Relaxed structures: CoCl2

A uniaxial stress strained a sheet of CoCl2 along a shortest lattice vector. Positive strain is tensile. The atoms and the rest of the lattice relaxed, so that the only stress is the imposed one.

A sheet of CoCl2, +1% uniaxial strain along a shortest lattice vector, spin-polarized, relaxed in PBE (GPAW):
3
Lattice="3.5855 0 0 -1.7928 3.0593 0 0 0 15.6822" pbc="T T F"
Cl 0 2.043 6.518
Co 0 0 7.841
Cl 1.793 1.016 9.164

A sheet of CoCl2, +2% uniaxial strain along a shortest lattice vector, spin-polarized, relaxed in PBE (GPAW):
3
Lattice="3.621 0 0 -1.8105 3.0473 0 0 0 15.6822" pbc="T T F"
Cl 0 2.038 6.523
Co 0 0 7.841
Cl 1.811 1.01 9.16

A sheet of CoCl2, +4% uniaxial strain along a shortest lattice vector, spin-polarized, relaxed in PBE (GPAW):
3
Lattice="3.692 0 0 -1.846 3.0248 0 0 0 15.6822" pbc="T T F"
Cl 0 2.025 6.532
Co 0 0 7.841
Cl 1.846 1 9.15

A sheet of CoCl2, +4% uniaxial strain along a shortest lattice vector, other dimensions held, spin-polarized, relaxed in PBE (GPAW):
3
Lattice="3.692 0 0 -1.846 3.0744 0 0 0 15.6822" pbc="T T F"
Cl 0 2.053 6.545
Co 0 0 7.841
Cl 1.846 1.021 9.137
